Relaxed structures from a DFT study of interstitial As in Si (Fd-3m)

They can include metastable forms and reference structures, such as a clean host or a free molecule. Learned potentials proposed many of the starting structures, and made any amorphous part.

A periodic cell (AsSi54, charge -3), relaxed in r2SCAN:
55
Lattice="8.1665 -8.1665 0 8.1665 0 8.1665 0 -8.1665 8.1665" pbc="T T T"
Si 7.48 -6.119 2.023
Si 4.763 -3.403 2.038
Si 2.04 -0.689 2.031
Si 8.853 -10.214 3.421
Si 6.127 -7.477 3.415
Si 3.402 -4.768 3.408
Si 10.255 -6.075 4.718
Si 7.507 -8.826 4.76
Si 4.751 -6.135 4.759
Si 2.036 -3.423 4.761
Si 7.48 -3.404 4.755
Si 4.759 -0.69 4.757
Si 6.154 -10.168 6.143
Si 11.561 -10.216 6.122
Si 8.89 -7.441 6.085
Si 6.121 -4.772 6.121
Si 8.845 -12.934 6.158
Si 3.405 -7.482 6.164
Si 7.482 -11.572 7.441
Si 4.76 -8.85 7.456
Si 10.207 -8.831 7.463
Si 2.007 -6.164 7.466
Si 7.504 -6.133 7.462
Si 12.938 -6.122 7.487
Si 4.75 -3.413 7.457
Si 10.21 -3.398 7.495
Si 7.439 -0.731 7.532
Si 11.533 -12.964 8.72
Si 6.13 -12.914 8.848
Si 8.774 -10.163 8.809
Si 6.172 -7.556 8.813
Si 8.824 -15.674 8.851
Si 14.24 -10.262 8.901
Si 3.414 -10.202 8.855
Si 11.575 -7.479 8.853
Si 8.853 -4.768 8.861
Si 4.799 -6.265 10.143
Si 10.07 -11.515 10.153
Si 7.491 -8.85 10.221
Si 12.915 -8.817 10.216
Si 10.214 -6.126 10.217
Si 7.512 -3.43 10.224
As 12.253 -12.232 10.893
Si 11.584 -15.678 11.563
Si 14.433 -12.983 11.642
Si 8.819 -12.908 11.557
Si 6.119 -10.214 11.564
Si 11.522 -10.047 11.635
Si 8.849 -7.5 11.556
Si 10.159 -8.778 12.978
Si 7.56 -6.186 12.964
Si 12.973 -11.553 13.062
Si 14.294 -15.675 14.315
Si 11.58 -12.924 14.326
Si 8.826 -10.204 14.323

A periodic cell (AsSi54, charge -3, net moment 2 μB), relaxed in r2SCAN:
55
Lattice="8.1665 -8.1665 0 8.1665 0 8.1665 0 -8.1665 8.1665" pbc="T T T"
Si 7.481 -6.125 2.03
Si 4.765 -3.403 2.033
Si 2.04 -0.686 2.031
Si 8.854 -10.208 3.416
Si 6.127 -7.479 3.415
Si 3.4 -4.767 3.413
Si 10.259 -6.074 4.708
Si 7.509 -8.822 4.764
Si 4.757 -6.135 4.762
Si 2.034 -3.412 4.76
Si 7.469 -3.407 4.763
Si 4.761 -0.697 4.764
Si 8.834 -12.929 6.141
Si 11.558 -10.215 6.133
Si 3.405 -7.502 6.141
Si 8.901 -7.434 6.092
Si 6.118 -4.774 6.136
Si 6.163 -10.166 6.17
Si 2.001 -6.168 7.438
Si 7.497 -11.575 7.466
Si 4.759 -8.835 7.47
Si 10.208 -8.817 7.455
Si 7.515 -6.126 7.458
Si 12.941 -6.123 7.479
Si 4.745 -3.42 7.456
Si 10.213 -3.396 7.478
Si 7.429 -0.737 7.525
Si 11.519 -12.977 8.731
Si 8.824 -15.678 8.847
Si 8.798 -10.15 8.812
Si 6.181 -7.532 8.816
Si 11.572 -7.472 8.848
Si 6.132 -12.924 8.851
Si 14.237 -10.264 8.909
Si 3.408 -10.201 8.851
Si 8.862 -4.764 8.851
Si 10.06 -11.536 10.14
Si 4.795 -6.27 10.147
Si 7.488 -8.845 10.21
Si 12.918 -8.814 10.213
Si 10.209 -6.127 10.207
Si 7.517 -3.42 10.22
As 12.257 -12.234 10.892
Si 11.581 -15.683 11.568
Si 14.447 -12.969 11.649
Si 8.816 -12.917 11.564
Si 6.124 -10.211 11.572
Si 11.532 -10.047 11.638
Si 8.844 -7.497 11.566
Si 10.143 -8.803 12.968
Si 7.538 -6.195 12.965
Si 12.98 -11.533 13.051
Si 14.291 -15.688 14.325
Si 11.585 -12.918 14.325
Si 8.813 -10.212 14.325

A periodic cell (AsSi54, charge -1), relaxed in r2SCAN with forces of up to 0.13 eV/Å left:
55
Lattice="8.1665 -8.1665 0 8.1665 0 8.1665 0 -8.1665 8.1665" pbc="T T T"
Si 4.68 -3.313 2.031
Si 2.073 -0.717 2.241
Si 7.286 -5.92 2.282
Si 6.122 -7.529 3.447
Si 3.408 -4.751 3.405
Si 8.824 -10.247 3.481
Si 4.792 -6.126 4.723
Si 7.492 -3.43 4.722
Si 7.483 -8.857 4.812
Si 10.221 -6.118 4.813
Si 2.032 -3.44 4.793
Si 4.799 -0.673 4.786
Si 11.584 -10.223 6.123
Si 3.475 -7.479 6.052
Si 6.136 -4.772 6.114
Si 8.866 -12.972 6.175
Si 6.123 -10.213 6.171
Si 8.858 -7.494 6.158
Si 2.141 -6.178 7.433
Si 7.527 -0.784 7.428
Si 7.478 -11.596 7.517
Si 10.231 -8.864 7.497
Si 4.753 -8.838 7.481
Si 7.486 -6.123 7.496
Si 12.963 -6.114 7.518
Si 4.779 -3.417 7.488
Si 10.2 -3.387 7.484
As 7.815 -14.676 8.38
Si 1.399 -8.21 8.39
Si 11.578 -12.97 8.861
Si 6.023 -12.825 8.908
Si 8.85 -10.223 8.857
Si 14.327 -10.219 8.864
Si 3.328 -10.132 8.854
Si 6.127 -7.496 8.858
Si 11.589 -7.486 8.858
Si 8.857 -4.763 8.858
Si 10.219 -11.592 10.195
Si 7.493 -8.857 10.213
Si 12.956 -8.855 10.2
Si 4.778 -6.135 10.23
Si 10.221 -6.127 10.213
Si 7.496 -3.417 10.231
Si 11.604 -15.629 11.644
Si 8.894 -12.921 11.613
Si 14.304 -12.944 11.605
Si 6.116 -10.212 11.571
Si 11.59 -10.228 11.565
Si 8.861 -7.497 11.573
Si 10.23 -8.866 12.914
Si 7.504 -6.143 12.94
Si 12.937 -11.577 12.957
Si 8.842 -10.28 14.221
Si 14.328 -15.67 14.335
Si 11.573 -12.927 14.341

A periodic cell (AsSi54, charge +1), relaxed in r2SCAN with forces of up to 0.17 eV/Å left:
55
Lattice="8.1665 -8.1665 0 8.1665 0 8.1665 0 -8.1665 8.1665" pbc="T T T"
Si 4.78 -3.44 2.09
Si 2.164 -0.741 2.153
Si 7.356 -5.986 2.274
Si 8.817 -10.185 3.405
Si 3.384 -4.78 3.435
Si 6.069 -7.521 3.483
Si 2.036 -3.366 4.736
Si 4.755 -0.68 4.743
Si 7.48 -8.847 4.796
Si 4.702 -6.144 4.829
Si 10.22 -6.123 4.804
Si 7.477 -3.408 4.769
Si 8.829 -12.867 6.077
Si 11.557 -10.187 6.122
Si 8.841 -7.481 6.147
Si 6.113 -4.772 6.141
Si 6.126 -10.215 6.162
Si 3.36 -7.569 6.196
Si 2.117 -5.957 7.44
Si 7.395 -0.772 7.392
Si 7.481 -11.569 7.511
Si 4.776 -8.885 7.542
Si 10.203 -8.842 7.494
Si 7.479 -6.121 7.497
Si 12.936 -6.133 7.513
Si 4.764 -3.376 7.468
Si 10.224 -3.413 7.523
Si 1.644 -8.402 8.135
As 8.075 -14.855 8.327
Si 6.099 -12.91 8.884
Si 11.598 -12.882 8.92
Si 3.455 -10.28 8.917
Si 8.843 -10.2 8.861
Si 14.281 -10.203 8.902
Si 6.127 -7.484 8.868
Si 11.558 -7.484 8.866
Si 8.842 -4.769 8.867
Si 10.203 -11.539 10.233
Si 7.48 -8.851 10.216
Si 12.909 -8.838 10.23
Si 4.787 -6.111 10.226
Si 10.202 -6.127 10.221
Si 7.489 -3.404 10.22
Si 11.595 -15.605 11.602
Si 8.897 -12.897 11.634
Si 14.296 -12.915 11.598
Si 6.128 -10.211 11.582
Si 11.572 -10.21 11.605
Si 8.838 -7.491 11.57
Si 10.18 -8.863 12.92
Si 7.487 -6.13 12.925
Si 12.93 -11.571 12.963
Si 14.25 -15.649 14.261
Si 11.581 -12.935 14.337
Si 8.865 -10.256 14.291

A periodic cell (AsSi54, charge -2, net moment 1 μB), relaxed in r2SCAN:
55
Lattice="8.1665 -8.1665 0 8.1665 0 8.1665 0 -8.1665 8.1665" pbc="T T T"
Si 7.479 -6.121 2.026
Si 4.762 -3.405 2.033
Si 2.041 -0.689 2.031
Si 8.854 -10.212 3.419
Si 6.127 -7.477 3.414
Si 3.402 -4.766 3.412
Si 10.258 -6.072 4.716
Si 7.506 -8.825 4.757
Si 4.751 -6.136 4.76
Si 2.033 -3.42 4.76
Si 7.474 -3.408 4.761
Si 4.757 -0.696 4.763
Si 8.839 -12.931 6.146
Si 11.558 -10.218 6.124
Si 3.405 -7.495 6.148
Si 8.893 -7.439 6.085
Si 6.116 -4.774 6.124
Si 6.163 -10.161 6.162
Si 1.999 -6.171 7.446
Si 7.489 -11.575 7.456
Si 4.759 -8.84 7.467
Si 10.21 -8.825 7.462
Si 7.51 -6.125 7.461
Si 12.941 -6.12 7.486
Si 4.742 -3.42 7.459
Si 10.214 -3.396 7.492
Si 7.436 -0.732 7.532
Si 11.519 -12.973 8.733
Si 6.132 -12.916 8.849
Si 8.784 -10.151 8.806
Si 6.18 -7.54 8.812
Si 11.576 -7.474 8.848
Si 8.825 -15.675 8.853
Si 14.238 -10.264 8.903
Si 3.414 -10.2 8.853
Si 8.857 -4.762 8.855
Si 10.064 -11.531 10.145
Si 7.485 -8.848 10.213
Si 12.917 -8.812 10.211
Si 4.794 -6.269 10.154
Si 10.213 -6.125 10.213
Si 7.516 -3.424 10.222
As 12.258 -12.233 10.893
Si 11.581 -15.684 11.569
Si 14.444 -12.971 11.648
Si 8.817 -12.912 11.56
Si 6.12 -10.214 11.566
Si 11.53 -10.045 11.628
Si 8.85 -7.497 11.563
Si 10.147 -8.794 12.975
Si 7.55 -6.197 12.969
Si 12.984 -11.542 13.051
Si 14.29 -15.682 14.318
Si 11.588 -12.917 14.325
Si 8.82 -10.212 14.323

A periodic cell (AsSi54, charge -2, net moment 3 μB), relaxed in r2SCAN:
55
Lattice="8.1665 -8.1665 0 8.1665 0 8.1665 0 -8.1665 8.1665" pbc="T T T"
Si 7.481 -6.125 2.035
Si 4.765 -3.402 2.038
Si 2.04 -0.686 2.035
Si 8.853 -10.209 3.412
Si 6.126 -7.48 3.411
Si 3.4 -4.768 3.408
Si 10.259 -6.076 4.708
Si 7.515 -8.818 4.763
Si 4.761 -6.131 4.765
Si 2.037 -3.409 4.763
Si 7.47 -3.403 4.758
Si 4.764 -0.695 4.758
Si 8.836 -12.933 6.136
Si 11.562 -10.209 6.128
Si 3.403 -7.495 6.138
Si 8.902 -7.431 6.093
Si 6.125 -4.77 6.131
Si 6.169 -10.162 6.161
Si 1.996 -6.173 7.449
Si 4.755 -3.411 7.449
Si 7.495 -11.57 7.474
Si 4.762 -8.84 7.476
Si 10.215 -8.815 7.454
Si 7.517 -6.12 7.459
Si 12.936 -6.128 7.485
Si 10.207 -3.399 7.484
Si 7.428 -0.74 7.523
Si 11.532 -12.973 8.714
Si 8.818 -15.682 8.849
Si 6.129 -12.927 8.848
Si 3.406 -10.206 8.849
Si 8.808 -10.145 8.807
Si 6.187 -7.53 8.809
Si 14.237 -10.263 8.908
Si 11.568 -7.474 8.854
Si 8.861 -4.767 8.856
Si 10.063 -11.526 10.155
Si 7.492 -8.846 10.21
Si 12.917 -8.819 10.216
Si 4.805 -6.268 10.151
Si 10.207 -6.13 10.211
Si 7.514 -3.42 10.219
As 12.256 -12.237 10.89
Si 11.582 -15.679 11.564
Si 14.44 -12.98 11.63
Si 8.819 -12.917 11.564
Si 6.125 -10.208 11.57
Si 11.522 -10.054 11.63
Si 8.84 -7.495 11.568
Si 10.141 -8.805 12.976
Si 7.527 -6.197 12.972
Si 12.967 -11.536 13.067
Si 14.283 -15.689 14.326
Si 11.575 -12.926 14.331
Si 8.812 -10.218 14.324

A periodic cell (AsSi54, net moment 1 μB), relaxed in r2SCAN with forces of up to 0.27 eV/Å left:
55
Lattice="8.1665 -8.1665 0 8.1665 0 8.1665 0 -8.1665 8.1665" pbc="T T T"
Si 4.727 -3.367 2.052
Si 2.1 -0.731 2.221
Si 7.33 -5.955 2.272
Si 3.4 -4.763 3.41
Si 8.819 -10.234 3.46
Si 6.103 -7.527 3.455
Si 7.486 -3.42 4.739
Si 7.481 -8.855 4.806
Si 4.758 -6.131 4.757
Si 10.224 -6.119 4.811
Si 2.044 -3.41 4.771
Si 4.781 -0.682 4.769
Si 8.854 -12.916 6.128
Si 11.573 -10.206 6.128
Si 3.424 -7.5 6.104
Si 6.128 -4.773 6.122
Si 6.117 -10.208 6.17
Si 8.849 -7.486 6.152
Si 2.115 -6.096 7.446
Si 7.473 -0.778 7.425
Si 7.481 -11.571 7.508
Si 10.218 -8.851 7.496
Si 4.75 -8.847 7.508
Si 7.482 -6.121 7.496
Si 12.946 -6.121 7.513
Si 4.769 -3.406 7.477
Si 10.207 -3.392 7.504
As 7.942 -14.757 8.34
Si 1.532 -8.341 8.277
Si 6.064 -12.862 8.892
Si 11.581 -12.937 8.885
Si 3.381 -10.192 8.88
Si 8.848 -10.208 8.861
Si 14.303 -10.219 8.881
Si 6.125 -7.489 8.862
Si 11.574 -7.484 8.863
Si 8.848 -4.764 8.862
Si 10.216 -11.564 10.213
Si 7.486 -8.85 10.214
Si 12.934 -8.85 10.212
Si 4.778 -6.127 10.23
Si 10.209 -6.125 10.215
Si 7.49 -3.415 10.23
Si 11.601 -15.622 11.631
Si 8.901 -12.91 11.62
Si 14.297 -12.935 11.605
Si 6.124 -10.212 11.573
Si 11.58 -10.214 11.588
Si 8.849 -7.491 11.571
Si 10.205 -8.857 12.921
Si 7.497 -6.136 12.94
Si 12.934 -11.572 12.96
Si 14.29 -15.665 14.302
Si 11.576 -12.925 14.342
Si 8.846 -10.263 14.251

A periodic cell (AsSi54, charge -1), relaxed in r2SCAN with forces of up to 0.20 eV/Å left:
55
Lattice="8.1665 -8.1665 0 8.1665 0 8.1665 0 -8.1665 8.1665" pbc="T T T"
Si 2.011 -0.507 1.902
Si 7.53 -6.14 2.026
Si 4.782 -3.444 2.037
Si 8.496 -9.816 3.108
As 2.324 -2.751 3.22
Si 6.232 -7.554 3.412
Si 3.554 -4.942 3.423
Si 4.701 -0.749 4.72
Si 4.91 -6.227 4.763
Si 10.236 -6.112 4.778
Si 7.51 -3.413 4.77
Si 7.507 -8.813 4.876
Si 2.448 -3.844 5.202
Si 8.769 -12.964 6.122
Si 3.432 -7.481 6.112
Si 6.125 -10.215 6.154
Si 11.645 -10.23 6.239
Si 8.912 -7.468 6.185
Si 6.175 -4.787 6.151
Si 2.055 -6.071 7.405
Si 7.49 -11.575 7.49
Si 4.746 -8.859 7.487
Si 10.243 -8.869 7.526
Si 7.547 -6.105 7.537
Si 12.955 -6.149 7.495
Si 4.839 -3.406 7.517
Si 10.233 -3.393 7.505
Si 7.487 -0.675 7.461
Si 8.859 -15.549 8.723
Si 11.586 -12.931 8.83
Si 14.307 -10.221 8.839
Si 6.133 -7.494 8.843
Si 6.165 -12.962 8.864
Si 3.398 -10.204 8.89
Si 8.854 -10.225 8.863
Si 11.603 -7.509 8.881
Si 8.896 -4.726 8.922
Si 10.233 -11.582 10.207
Si 7.477 -8.869 10.209
Si 12.979 -8.87 10.221
Si 4.762 -6.133 10.198
Si 10.246 -6.145 10.232
Si 7.442 -3.384 10.191
Si 11.541 -15.647 11.558
Si 8.869 -12.938 11.577
Si 14.293 -12.933 11.568
Si 6.126 -10.252 11.57
Si 11.591 -10.217 11.578
Si 8.856 -7.511 11.563
Si 12.948 -11.578 12.942
Si 10.228 -8.854 12.931
Si 7.463 -6.165 12.9
Si 14.248 -15.704 14.261
Si 11.591 -12.929 14.327
Si 8.867 -10.213 14.303

A periodic cell (AsSi54, charge -1), relaxed in r2SCAN with forces of up to 0.28 eV/Å left:
55
Lattice="8.1665 -8.1665 0 8.1665 0 8.1665 0 -8.1665 8.1665" pbc="T T T"
Si 7.498 -6.157 2.027
Si 4.783 -3.421 2.039
Si 2.026 -0.715 2.038
Si 8.834 -10.248 3.409
Si 6.137 -7.523 3.398
Si 3.406 -4.779 3.394
Si 4.804 -6.122 4.729
Si 7.563 -3.359 4.724
Si 7.479 -8.884 4.771
Si 10.186 -6.177 4.773
Si 2.03 -3.443 4.763
Si 4.745 -0.714 4.767
Si 8.83 -12.993 6.104
Si 6.135 -10.259 6.138
Si 11.557 -10.25 6.135
Si 3.512 -7.504 6.11
Si 6.176 -4.743 6.091
Si 8.833 -7.532 6.157
Si 2.032 -6.242 7.394
Si 7.521 -11.605 7.473
Si 4.775 -8.901 7.473
Si 10.195 -8.901 7.503
Si 12.892 -6.179 7.522
Si 7.464 -6.144 7.483
Si 4.761 -3.457 7.467
Si 10.189 -3.426 7.517
Si 7.392 -0.73 7.551
Si 11.549 -13.078 8.73
Si 8.833 -15.7 8.835
Si 6.131 -12.96 8.839
Si 6.08 -7.502 8.843
Si 8.861 -10.257 8.887
Si 14.258 -10.253 8.867
Si 3.406 -10.237 8.856
Si 11.537 -7.551 8.899
Si 8.819 -4.786 8.868
Si 10.25 -11.77 10.075
Si 12.961 -8.891 10.2
Si 7.46 -8.847 10.176
Si 4.723 -6.156 10.188
Si 10.194 -6.135 10.212
Si 7.448 -3.435 10.225
Si 11.828 -10.54 11.332
As 9.789 -9.592 11.528
Si 8.727 -7.37 11.537
Si 11.551 -15.689 11.575
Si 8.876 -12.973 11.557
Si 14.203 -12.928 11.579
Si 6.129 -10.203 11.564
Si 7.375 -6.095 12.918
Si 12.915 -11.645 13.004
Si 9.724 -8.335 13.494
Si 14.256 -15.683 14.314
Si 11.521 -12.986 14.337
Si 8.767 -10.221 14.434

A periodic cell (AsSi128, charge -1), relaxed in r2SCAN with forces of up to 0.19 eV/Å left:
129
Lattice="10.8887 -10.8887 0 10.8887 0 10.8887 0 -10.8887 10.8887" pbc="T T T"
Si 4.755 -3.394 2.032
Si 7.379 -6.019 2.071
Si 2.126 -0.761 2.193
Si 9.955 -8.595 2.32
Si 6.103 -7.465 3.416
Si 3.395 -4.75 3.398
Si 11.547 -12.95 3.45
Si 8.802 -10.219 3.48
Si 10.202 -11.568 4.798
Si 7.461 -8.833 4.785
Si 12.929 -8.839 4.798
Si 4.742 -6.11 4.77
Si 10.196 -6.101 4.782
Si 2.036 -3.411 4.786
Si 7.472 -3.382 4.768
Si 4.771 -0.676 4.785
Si 11.57 -15.66 6.133
Si 8.842 -12.934 6.142
Si 14.29 -12.929 6.135
Si 6.131 -10.207 6.103
Si 11.566 -10.204 6.146
Si 3.391 -7.476 6.117
Si 8.838 -7.475 6.132
Si 6.119 -4.757 6.124
Si 4.802 -8.835 7.418
Si 10.197 -3.438 7.42
Si 10.206 -14.298 7.489
Si 7.473 -11.565 7.484
Si 12.931 -11.569 7.498
Si 10.199 -8.838 7.493
Si 15.657 -8.844 7.488
Si 2.027 -6.135 7.488
Si 7.478 -6.115 7.494
Si 12.927 -6.111 7.484
Si 4.764 -3.402 7.496
Si 7.487 -0.668 7.476
Si 3.478 -10.201 8.745
Si 14.282 -15.659 8.841
Si 6.114 -12.923 8.847
Si 17.021 -12.92 8.841
Si 8.838 -10.207 8.845
Si 6.116 -7.489 8.834
Si 11.569 -7.477 8.845
Si 8.852 -4.755 8.835
Si 11.568 -18.392 8.867
Si 8.848 -15.651 8.852
Si 11.564 -12.933 8.851
Si 14.295 -10.203 8.852
Si 2.14 -8.893 10.121
Si 10.248 -0.769 10.121
Si 10.185 -17.022 10.232
Si 7.477 -14.286 10.199
Si 12.924 -14.3 10.21
Si 4.747 -11.562 10.199
Si 10.2 -11.568 10.21
Si 15.664 -11.561 10.211
Si 7.476 -8.845 10.205
Si 12.931 -8.838 10.21
Si 18.384 -8.824 10.227
Si 4.743 -6.143 10.206
Si 10.208 -6.114 10.205
Si 15.646 -6.115 10.198
Si 7.508 -3.38 10.205
Si 12.923 -3.386 10.2
As 10.543 -20.137 11.145
Si 1.379 -10.895 11.098
Si 17.018 -15.654 11.547
Si 14.274 -18.41 11.576
Si 8.708 -18.235 11.628
Si 11.552 -15.655 11.57
Si 6.079 -15.607 11.554
Si 3.403 -12.931 11.583
Si 8.837 -12.931 11.568
Si 14.292 -12.929 11.56
Si 19.772 -12.909 11.576
Si 6.116 -10.213 11.561
Si 11.567 -10.205 11.564
Si 17.02 -10.189 11.571
Si 8.842 -7.48 11.561
Si 14.294 -7.476 11.569
Si 11.573 -4.755 11.563
Si 12.915 -17.027 12.92
Si 10.199 -14.289 12.934
Si 15.658 -14.296 12.914
Si 7.479 -11.565 12.929
Si 12.93 -11.568 12.924
Si 18.393 -11.55 12.922
Si 4.765 -8.854 12.935
Si 10.203 -8.842 12.925
Si 15.652 -8.838 12.934
Si 7.482 -6.121 12.926
Si 12.927 -6.118 12.929
Si 10.214 -3.403 12.936
Si 14.312 -21.072 14.341
Si 17.012 -18.374 14.292
Si 14.293 -15.663 14.271
Si 19.734 -15.651 14.292
Si 8.827 -15.631 14.303
Si 6.111 -12.922 14.286
Si 11.568 -12.929 14.286
Si 17.026 -12.929 14.271
Si 8.843 -10.204 14.288
Si 14.291 -10.206 14.287
Si 11.565 -7.481 14.289
Si 11.585 -18.329 14.363
Si 12.934 -14.301 15.633
Si 10.207 -11.566 15.647
Si 15.662 -11.573 15.633
Si 12.927 -8.846 15.647
Si 15.649 -17.013 15.652
Si 18.374 -14.287 15.653
Si 7.486 -8.843 15.656
Si 10.203 -6.124 15.658
Si 17.016 -21.095 17.017
Si 14.294 -18.367 17.031
Si 19.739 -18.379 17.023
Si 11.567 -15.658 16.992
Si 17.012 -15.651 17.013
Si 8.837 -12.921 17.003
Si 14.295 -12.934 16.988
Si 11.57 -10.21 17.005
Si 12.942 -11.579 18.347
Si 18.373 -17.011 18.377
Si 15.648 -14.286 18.368
Si 10.21 -8.855 18.374
Si 11.563 -13 19.639
Si 19.738 -21.103 19.743
Si 17.011 -18.375 19.739
Si 14.284 -15.639 19.736

A periodic cell (AsSi128, charge +1), relaxed in r2SCAN with forces of up to 0.11 eV/Å left:
129
Lattice="10.8887 -10.8887 0 10.8887 0 10.8887 0 -10.8887 10.8887" pbc="T T T"
Si 7.447 -6.088 2.079
Si 4.844 -3.49 2.096
Si 2.189 -0.803 2.137
Si 10.068 -8.7 2.219
Si 11.563 -12.942 3.412
Si 6.114 -7.488 3.421
Si 3.41 -4.789 3.427
Si 8.815 -10.232 3.46
Si 10.223 -11.572 4.782
Si 12.943 -8.857 4.785
Si 7.465 -8.839 4.799
Si 4.762 -6.143 4.795
Si 10.199 -6.112 4.791
Si 2.052 -3.399 4.762
Si 7.497 -3.406 4.79
Si 4.773 -0.689 4.77
Si 11.563 -15.628 6.108
Si 8.849 -12.929 6.134
Si 14.293 -12.928 6.131
Si 11.575 -10.208 6.142
Si 3.401 -7.501 6.147
Si 8.847 -7.487 6.146
Si 6.124 -4.768 6.138
Si 6.11 -10.214 6.15
Si 10.213 -14.285 7.492
Si 7.489 -11.568 7.495
Si 12.936 -11.572 7.497
Si 4.754 -8.857 7.524
Si 15.657 -8.854 7.494
Si 10.21 -8.849 7.499
Si 2.051 -6.08 7.45
Si 7.478 -6.128 7.501
Si 12.932 -6.131 7.493
Si 4.765 -3.402 7.493
Si 10.199 -3.426 7.492
Si 7.453 -0.69 7.455
Si 11.536 -18.289 8.781
Si 6.141 -12.944 8.849
Si 17.01 -12.927 8.849
Si 8.848 -15.642 8.85
Si 14.289 -15.644 8.851
Si 11.57 -12.927 8.855
Si 3.394 -10.284 8.899
Si 8.849 -10.21 8.857
Si 14.291 -10.207 8.855
Si 6.124 -7.492 8.865
Si 11.573 -7.489 8.855
Si 8.846 -4.777 8.861
Si 2.113 -8.679 10.105
Si 10.089 -0.771 10.08
Si 10.192 -16.993 10.23
Si 7.493 -14.295 10.22
Si 12.935 -14.284 10.215
Si 10.21 -11.57 10.217
Si 15.652 -11.568 10.212
Si 7.49 -8.851 10.218
Si 12.931 -8.849 10.217
Si 18.362 -8.834 10.23
Si 4.763 -6.118 10.211
Si 10.212 -6.133 10.218
Si 15.658 -6.135 10.22
Si 7.49 -3.396 10.205
Si 12.97 -3.434 10.243
Si 4.799 -11.618 10.254
Si 1.649 -11.142 10.846
As 10.824 -20.34 11.01
Si 8.779 -18.305 11.611
Si 14.307 -18.348 11.626
Si 6.142 -15.67 11.566
Si 11.566 -15.635 11.574
Si 17.016 -15.644 11.578
Si 3.516 -13.05 11.638
Si 8.851 -12.931 11.576
Si 14.293 -12.925 11.578
Si 19.73 -12.937 11.611
Si 6.143 -10.217 11.583
Si 11.571 -10.21 11.576
Si 17.001 -10.202 11.576
Si 8.85 -7.49 11.578
Si 14.291 -7.489 11.575
Si 11.58 -4.783 11.578
Si 12.921 -16.987 12.949
Si 10.206 -14.288 12.943
Si 15.654 -14.285 12.938
Si 7.497 -11.578 12.946
Si 12.931 -11.568 12.938
Si 18.361 -11.557 12.941
Si 4.786 -8.852 12.942
Si 10.212 -8.85 12.937
Si 15.648 -8.844 12.943
Si 7.492 -6.12 12.93
Si 12.938 -6.135 12.946
Si 10.223 -3.417 12.935
Si 14.323 -21.083 14.314
Si 17.023 -18.364 14.297
Si 11.601 -18.343 14.347
Si 8.847 -15.644 14.307
Si 14.3 -15.645 14.306
Si 19.735 -15.649 14.297
Si 6.146 -12.94 14.311
Si 11.573 -12.931 14.297
Si 17.015 -12.93 14.305
Si 8.851 -10.207 14.297
Si 14.292 -10.21 14.299
Si 11.57 -7.491 14.299
Si 15.657 -17.014 15.661
Si 12.93 -14.291 15.66
Si 18.379 -14.29 15.662
Si 10.207 -11.575 15.654
Si 15.652 -11.568 15.662
Si 7.491 -8.844 15.652
Si 12.935 -8.847 15.659
Si 10.213 -6.121 15.651
Si 17.005 -21.089 16.999
Si 14.302 -18.376 17.026
Si 19.735 -18.365 17.01
Si 11.577 -15.653 17.025
Si 17.019 -15.655 17.021
Si 8.856 -12.932 17.024
Si 14.3 -12.939 17.016
Si 11.569 -10.211 17.004
Si 18.38 -17.013 18.385
Si 15.658 -14.298 18.383
Si 12.925 -11.581 18.359
Si 10.208 -8.847 18.358
Si 19.668 -21.074 19.68
Si 17.012 -18.374 19.738
Si 14.305 -15.671 19.738
Si 11.614 -12.975 19.736
